Relaxed structures: MnPd

Shear strain was applied to MnPd between [110] and [001]. The strain is the decrease of the right angle between them, in hundredths of a radian. Only the atoms relaxed in the strained cells.

MnPd (Pm-3m), spin-polarized, not the ground state, relaxed in rVV10 (VASP):
{"group": "Pm-3m", "cell": {"a": 3.137}, "sites": [["Mn", "1a", 0, 0, 0], ["Pd", "1b", 0.5, 0.5, 0.5]]}

MnPd (Pm-3m), spin-polarized, not the ground state, relaxed in HSE03 (our DFT code):
{"group": "Pm-3m", "cell": {"a": 3.153}, "sites": [["Mn", "1a", 0, 0, 0], ["Pd", "1b", 0.5, 0.5, 0.5]]}

MnPd (Pm-3m), +1.8% shear strain between [110] and [001], spin-polarized, not the ground state, relaxed in r2SCAN (our DFT code):
{"group": "C2/m", "cell": {"a": 4.399, "b": 4.399, "c": 3.111, "beta": 91.03}, "sites": [["Mn", "2a", 0, 0, 0], ["Pd", "2d", 0, 0.5, 0.5]]}

MnPd (Pm-3m), +1.8% shear strain between [110] and [001], spin-polarized, not the ground state, relaxed in PBEsol (our DFT code):
{"group": "C2/m", "cell": {"a": 4.341, "b": 4.34, "c": 3.069, "beta": 91.03}, "sites": [["Mn", "2a", 0, 0, 0], ["Pd", "2d", 0, 0.5, 0.5]]}

MnPd (Pm-3m), +1.8% shear strain between [110] and [001], spin-polarized, not the ground state, relaxed in rVV10 (VASP):
{"group": "C2/m", "cell": {"a": 4.436, "b": 4.436, "c": 3.137, "beta": 91.03}, "sites": [["Mn", "2a", 0, 0, 0], ["Pd", "2d", 0, 0.5, 0.5]]}

MnPd (Pm-3m), +3.6% shear strain between [110] and [001], spin-polarized, not the ground state, relaxed in r2SCAN (our DFT code):
{"group": "C2/m", "cell": {"a": 4.4, "b": 4.399, "c": 3.111, "beta": 92.06}, "sites": [["Mn", "2a", 0, 0, 0], ["Pd", "2d", 0, 0.5, 0.5]]}

MnPd (Pm-3m), +3.6% shear strain between [110] and [001], spin-polarized, not the ground state, relaxed in PBEsol (our DFT code):
{"group": "C2/m", "cell": {"a": 4.341, "b": 4.34, "c": 3.07, "beta": 92.06}, "sites": [["Mn", "2a", 0, 0, 0], ["Pd", "2d", 0, 0.5, 0.5]]}

MnPd (Pm-3m), +3.6% shear strain between [110] and [001], spin-polarized, not the ground state, relaxed in rVV10 (VASP):
{"group": "C2/m", "cell": {"a": 4.437, "b": 4.436, "c": 3.137, "beta": 92.06}, "sites": [["Mn", "2a", 0, 0, 0], ["Pd", "2d", 0, 0.5, 0.5]]}

MnPd (Pm-3m), +5.4% shear strain between [110] and [001], spin-polarized, not the ground state, relaxed in r2SCAN (our DFT code):
{"group": "C2/m", "cell": {"a": 4.401, "b": 4.399, "c": 3.112, "beta": 93.09}, "sites": [["Mn", "2a", 0, 0, 0], ["Pd", "2d", 0, 0.5, 0.5]]}

MnPd (Pm-3m), +5.4% shear strain between [110] and [001], spin-polarized, not the ground state, relaxed in PBEsol (our DFT code):
{"group": "C2/m", "cell": {"a": 4.342, "b": 4.34, "c": 3.07, "beta": 93.09}, "sites": [["Mn", "2a", 0, 0, 0], ["Pd", "2d", 0, 0.5, 0.5]]}

MnPd (Pm-3m), +5.4% shear strain between [110] and [001], spin-polarized, not the ground state, relaxed in rVV10 (VASP):
{"group": "C2/m", "cell": {"a": 4.437, "b": 4.436, "c": 3.138, "beta": 93.09}, "sites": [["Mn", "2a", 0, 0, 0], ["Pd", "2d", 0, 0.5, 0.5]]}

MnPd (Pm-3m), +5.4% shear strain between [110] and [001], spin-polarized, not the ground state, relaxed in HSE03 (our DFT code):
{"group": "C2/m", "cell": {"a": 4.46, "b": 4.459, "c": 3.154, "beta": 93.09}, "sites": [["Mn", "2a", 0, 0, 0], ["Pd", "2d", 0, 0.5, 0.5]]}

MnPd (Pm-3m), +5.4% shear strain between [110] and [001], spin-polarized, not the ground state, relaxed in HSE06 (our DFT code):
{"group": "C2/m", "cell": {"a": 4.458, "b": 4.456, "c": 3.152, "beta": 93.09}, "sites": [["Mn", "2a", 0, 0, 0], ["Pd", "2d", 0, 0.5, 0.5]]}
